Ca3PbSn2O9 (P-3m1)

Ca3PbSn2O9 was built from Ba3PbSn2O9 (P-3m1) by replacing Ba by Ca.

Method
Structure relaxed by HSE06 in the program VASP. Also run on that structure: the hybrid M06-SX (VASP). Relaxed separately: r2SCAN (VASP) and the machine-learned potential MACE-MPA-0.

Computing times, on virtual CPUs of a shared AMD EPYC server
Method | k-points | One run
HSE06 (VASP) | 3×3×2 | 13 min on 16 CPUs
r2SCAN (VASP) | 6×6×4 | 4.3 min on 4 CPUs
M06-SX (VASP) | 3×3×2 | 7.5 min on 16 CPUs
MACE-MPA-0 | n/a | under 1 s on 1 CPU
One run is the wall time to compute the 15-atom cell from scratch, at fixed geometry with those k-points, plus any analysis of its bands, orbitals and charges, which differs between methods. Semilocal runs correct the energies, forces and stresses of HSE06 (VASP) for a coarse k-mesh, and a single run's time leaves them out.

A machine-learned potential finds that this structure, once disturbed, distorts and gains at least 139 meV per atom. Spin-orbit coupling is left out of the properties listed below, though the crystal holds Pb. M06-SX is a screened hybrid meta-GGA of the Minnesota family, meant for both molecules and solids. The HSE06 k-mesh is coarse, which can put its gap about 0.05 eV off.

Structure
Trigonal, P-3m1 (No. 164), with a = 5.722 Å, c = 7.212 Å
O 3e (0, 1/2, 0), 6i (0.3235, 0.1618, 0.313)
Sn 2d (2/3, 1/3, 0.172)
Ca 1a (0, 0, 0), 2d (1/3, 2/3, 0.269)
Pb 1b (0, 0, 1/2)

Sn has 6 O at 1.98 to 2.06 Å; Pb has 6 O at 2.10 Å.

Properties
Property | Method and value
Band gap (eV) | HSE06 gives 2.24, r2SCAN gives 1.19, M06-SX gives 2.91
Formation energy (eV/atom) | HSE06 gives −1.947, r2SCAN gives −2.131, MACE-MPA-0 gives −2.035
Volume per atom (Å³) | HSE06 gives 13.63, r2SCAN gives 13.74, MACE-MPA-0 gives 14.29
Harmonic-mean electron mass (m_e) | r2SCAN gives 0.191
Harmonic-mean hole mass (m_e) | r2SCAN gives 1.17

In HSE06 the gap is indirect; the valence edge is mainly O p; the conduction edge is mainly Sn s, Pb s and O s. Local-orbital PBEsol in the program SIESTA disagrees on the band gap, giving 0.33 eV. PBEsol in the program VASP disagrees on the band gap, giving 0.43 eV.

Stability
At 0 K, MACE-MPA-0 finds it unstable, with imaginary vibration at the zone centre (down to 222i cm⁻¹).